Relaxed structures: MgAl2Se4

In MgAl2Se4, every Al atom was replaced by Ga or In. Each began in the structure of MgAl2Se4, and the atoms and the lattice relaxed within its symmetry.

MgGa2Se4 (I-42m), relaxed in r2SCAN (VASP):
{"group": "I-42m", "cell": {"a": 5.482, "c": 11.78}, "sites": [["Ga", "4d", 0, 0.5, 0.25], ["Mg", "2a", 0, 0, 0], ["Se", "8i", 0.2303, 0.2303, 0.626]]}

MgGa2Se4 (I-42m), relaxed in PBEsol (VASP):
{"group": "I-42m", "cell": {"a": 5.456, "c": 11.613}, "sites": [["Ga", "4d", 0, 0.5, 0.25], ["Mg", "2a", 0, 0, 0], ["Se", "8i", 0.2243, 0.2243, 0.6236]]}

MgIn2Se4 (I-42m), relaxed in r2SCAN (VASP):
{"group": "I-42m", "cell": {"a": 5.816, "c": 11.877}, "sites": [["In", "4d", 0, 0.5, 0.25], ["Mg", "2a", 0, 0, 0], ["Se", "8i", 0.234, 0.234, 0.6154]]}

MgIn2Se4 (I-42m), relaxed in PBEsol (VASP):
{"group": "I-42m", "cell": {"a": 5.77, "c": 11.667}, "sites": [["In", "4d", 0, 0.5, 0.25], ["Mg", "2a", 0, 0, 0], ["Se", "8i", 0.2267, 0.2267, 0.6122]]}

MgGa2Se4 (I-42m), held on the lattice of MgAl2Se4, relaxed in r2SCAN (VASP):
{"group": "I-42m", "cell": {"a": 5.458, "c": 11.852}, "sites": [["Ga", "4d", 0, 0.5, 0.25], ["Mg", "2a", 0, 0, 0], ["Se", "8i", 0.2303, 0.2303, 0.6262]]}

MgGa2Se4 (I-42m), held on the lattice of MgAl2Se4, relaxed in PBEsol (VASP):
{"group": "I-42m", "cell": {"a": 5.434, "c": 11.726}, "sites": [["Ga", "4d", 0, 0.5, 0.25], ["Mg", "2a", 0, 0, 0], ["Se", "8i", 0.2246, 0.2246, 0.6242]]}
